Relaxed structures: GaO

In GaO, one Ga atom in 18 was replaced by Si or Cd. All runs used one cell of 36 atoms, in which the atoms and the lattice relaxed.

GaO (Immm), relaxed in r2SCAN:
{"group": "Immm", "cell": {"a": 3.289, "b": 3.954, "c": 8.229}, "sites": [["Ga", "4i", 0, 0, 0.1472], ["O", "4j", 0, 0.5, 0.2266]]}

Si substituting for Ga in GaO (Immm), 1 in 18, relaxed in r2SCAN:
{"group": "Imm2", "cell": {"a": 9.754, "b": 11.913, "c": 8.239}, "sites": [["Ga", "2b", 0, 0.5, 0.2026], ["Ga", "4c", 0.1662, 0, 0.6884], ["Ga", "4c", 0.1669, 0, 0.9803], ["Ga", "4d", 0, 0.1594, 0.4729], ["Ga", "4d", 0, 0.167, 0.1829], ["Ga", "8e", 0.1651, 0.3284, 0.6855], ["Ga", "8e", 0.1656, 0.335, 0.9808], ["O", "2a", 0, 0, 0.1084], ["O", "2a", 0, 0, 0.555], ["O", "4c", 0.1564, 0.5, 0.6032], ["O", "4c", 0.1658, 0.5, 0.0647], ["O", "4d", 0, 0.3324, 0.1138], ["O", "4d", 0, 0.3478, 0.547], ["O", "8e", 0.1624, 0.1686, 0.6075], ["O", "8e", 0.1687, 0.165, 0.0566], ["Si", "2b", 0, 0.5, 0.5062]]}

Si substituting for Ga in GaO (Immm), 1 in 18, relaxed in PBEsol:
{"group": "Imm2", "cell": {"a": 9.852, "b": 11.986, "c": 8.249}, "sites": [["Ga", "2b", 0, 0.5, 0.5352], ["Ga", "4c", 0.1657, 0, 0.021], ["Ga", "4c", 0.1665, 0, 0.3144], ["Ga", "4d", 0, 0.1597, 0.8068], ["Ga", "4d", 0, 0.1672, 0.5157], ["Ga", "8e", 0.1648, 0.3287, 0.0176], ["Ga", "8e", 0.1656, 0.3354, 0.3151], ["O", "2a", 0, 0, 0.4423], ["O", "2a", 0, 0, 0.8872], ["O", "4c", 0.1563, 0.5, 0.9364], ["O", "4c", 0.1661, 0.5, 0.3985], ["O", "4d", 0, 0.3326, 0.4462], ["O", "4d", 0, 0.3482, 0.8805], ["O", "8e", 0.1622, 0.1685, 0.94], ["O", "8e", 0.1687, 0.165, 0.3912], ["Si", "2b", 0, 0.5, 0.84]]}

Cd substituting for Ga in GaO (Immm), 1 in 18, relaxed in r2SCAN:
{"group": "Imm2", "cell": {"a": 10.013, "b": 11.863, "c": 8.277}, "sites": [["Cd", "2b", 0, 0.5, 0.7903], ["Ga", "2b", 0, 0.5, 0.49], ["Ga", "4c", 0.1645, 0, 0.3158], ["Ga", "4c", 0.1677, 0, 0.0186], ["Ga", "4d", 0, 0.1668, 0.5217], ["Ga", "4d", 0, 0.1676, 0.8203], ["Ga", "8e", 0.1689, 0.337, 0.0209], ["Ga", "8e", 0.1698, 0.3303, 0.3131], ["O", "2a", 0, 0, 0.4404], ["O", "2a", 0, 0, 0.898], ["O", "4c", 0.1701, 0.5, 0.385], ["O", "4c", 0.182, 0.5, 0.9528], ["O", "4d", 0, 0.3272, 0.9076], ["O", "4d", 0, 0.3357, 0.4301], ["O", "8e", 0.1646, 0.1691, 0.3957], ["O", "8e", 0.1683, 0.1654, 0.9398]]}

Cd substituting for Ga in GaO (Immm), 1 in 18, relaxed in PBEsol:
{"group": "Imm2", "cell": {"a": 10.041, "b": 11.859, "c": 8.291}, "sites": [["Cd", "2b", 0, 0.5, 0.791], ["Ga", "2b", 0, 0.5, 0.4965], ["Ga", "4c", 0.1651, 0, 0.316], ["Ga", "4c", 0.1686, 0, 0.0188], ["Ga", "4d", 0, 0.1674, 0.8197], ["Ga", "4d", 0, 0.1678, 0.521], ["Ga", "8e", 0.1688, 0.3367, 0.0208], ["Ga", "8e", 0.1692, 0.3312, 0.3125], ["O", "2a", 0, 0, 0.4399], ["O", "2a", 0, 0, 0.8982], ["O", "4c", 0.1689, 0.5, 0.3847], ["O", "4c", 0.1812, 0.5, 0.9533], ["O", "4d", 0, 0.3263, 0.9084], ["O", "4d", 0, 0.3341, 0.4296], ["O", "8e", 0.1653, 0.1688, 0.395], ["O", "8e", 0.1689, 0.1651, 0.9395]]}

Cd substituting for Ga in GaO (Immm), 1 in 18, relaxed in r2SCAN+D3(BJ):
{"group": "Imm2", "cell": {"a": 9.938, "b": 11.873, "c": 8.243}, "sites": [["Cd", "2b", 0, 0.5, 0.7898], ["Ga", "2b", 0, 0.5, 0.4895], ["Ga", "4c", 0.1647, 0, 0.3156], ["Ga", "4c", 0.1679, 0, 0.0188], ["Ga", "4d", 0, 0.1665, 0.5219], ["Ga", "4d", 0, 0.1675, 0.8202], ["Ga", "8e", 0.1689, 0.3371, 0.021], ["Ga", "8e", 0.1699, 0.3301, 0.313], ["O", "2a", 0, 0, 0.4417], ["O", "2a", 0, 0, 0.8965], ["O", "4c", 0.1701, 0.5, 0.3831], ["O", "4c", 0.1818, 0.5, 0.9545], ["O", "4d", 0, 0.3273, 0.9057], ["O", "4d", 0, 0.3355, 0.432], ["O", "8e", 0.1647, 0.1689, 0.3942], ["O", "8e", 0.1684, 0.1654, 0.9415]]}
